Orthorhombic LiSbSe2 from first principles

This crystal was modelled from LiSbSe2 (I41/amd) by rearranging the Li and Sb atoms into a pattern of space group Cmme.

The geometry is from r2SCAN (our DFT code, 500 eV cutoff) under symmetry constraints. Values from PBE (our DFT code) and the machine-learned potential PET-OMat-S follow a separate relaxation.

Computing times, on virtual CPUs of a shared Intel Xeon (Granite Rapids) server
Method | k-points | One run
r2SCAN (our DFT code) | 4×4×3 | 1.9 min on 2 CPUs
r2SCAN (VASP) | 4×4×3 | not given
PBE (our DFT code) | 4×4×3 | 1.9 min on 1 CPU
r2SCAN+rVV10 (our DFT code) | 4×4×3 | 1.9 min on 2 CPUs
HSEsol (VASP) | 2×2×2 | not given
PET-OMat-S | n/a | under 1 s on 1 CPU
One run is the wall time to compute the 16-atom cell from scratch, at fixed geometry with those k-points, plus any analysis of its bands, orbitals and charges, which differs between methods.

data_LiSbSe2
_symmetry_space_group_name_H-M 'Cmme'
_symmetry_Int_Tables_number 67
_cell_length_a 8.032
_cell_length_b 11.513
_cell_length_c 8.04
_cell_angle_alpha 90
_cell_angle_beta 90
_cell_angle_gamma 90
loop_
_atom_site_label
_atom_site_fract_x
_atom_site_fract_y
_atom_site_fract_z
Li1 0 0.75 0.2316
Li2 0.25 0 0
Sb1 0.25 0 0.5
Se1 0 0.0033 0.2474
Se2 0.25 0.25 0
Se3 0.25 0.25 0.5
Sb2 0 0.25 0.2358

Li has 6 Se at 2.74 to 2.95 Å; Sb has 6 Se at 2.76 to 2.92 Å.

Formation energy (eV/atom): r2SCAN gives −0.693, PBE gives −0.622, PET-OMat-S gives −0.620
Volume per atom (Å³): r2SCAN gives 23.23, PBE gives 23.59, PET-OMat-S gives 23.49
Bulk modulus (GPa): PET-OMat-S gives 47

It has no band gap in r2SCAN.

At 0 K, PBE finds it unstable, with imaginary vibration at the zone centre (down to 76i cm⁻¹). In r2SCAN another ordering, of space group Fddd, lies 15 meV/atom lower.